Computed properties of Li2AuAlN2 (Pmn21)

Li2AuAlN2 was derived from Li2CuAlN2 (Pmn21; itself made from LiMgN by substitution) by replacing Cu by Au.

VASP relaxed the cell in PBE, with PBE PAW potentials (Li_sv, N, Al, Au), a 520 eV cutoff, Gaussian smearing of 0.1 eV. A copy was also relaxed with the machine-learned potential PET-MAD-S 1.6.

Computing times, on virtual CPUs of a shared server
Method | k-points | One run
PBE (VASP) | 9×4×6 | 3.2 min on 2 CPUs
r2SCAN (VASP) | 9×4×6 | 20 min on 4 CPUs
PET-MAD-S 1.6 | n/a | under 1 s on 1 CPU
One run is the wall time to compute the 12-atom cell from scratch, at fixed geometry with those k-points, plus any analysis of its bands, orbitals and charges, which differs between methods.

An atom moved by 1.0 Å as the cell relaxed, so its bonds may not be those that it was built with. The cell's proportions changed by 41% as it relaxed. A machine-learned potential finds that this structure, once disturbed, distorts and gains at least 52 meV per atom.

{"space_group": "Pmn21 (No. 31)", "abc_angstrom": [2.927, 9.703, 5.095], "angles": [90, 90, 90], "sites": [["Li", "2a", 0, 0.6506, 0.5663], ["Li", "2a", 0, 0.1076, 0.917], ["N", "2a", 0, 0.4506, 0.3274], ["N", "2a", 0, 0.7628, 0.2044], ["Al", "2a", 0, 0.5792, 0.0504], ["Au", "2a", 0, 0.1496, 0.4346]]}

Al has 4 N at 1.87 to 1.95 Å.

At 0 K, PET-MAD-S 1.6 finds it unstable against strain.

Property | Method and value
Formation energy (eV/atom) | PBE gives −0.415, PET-MAD-S 1.6 gives −0.495
Volume per atom (Å³) | PBE gives 12.06, PET-MAD-S 1.6 gives 11.77

It has no band gap in PBE.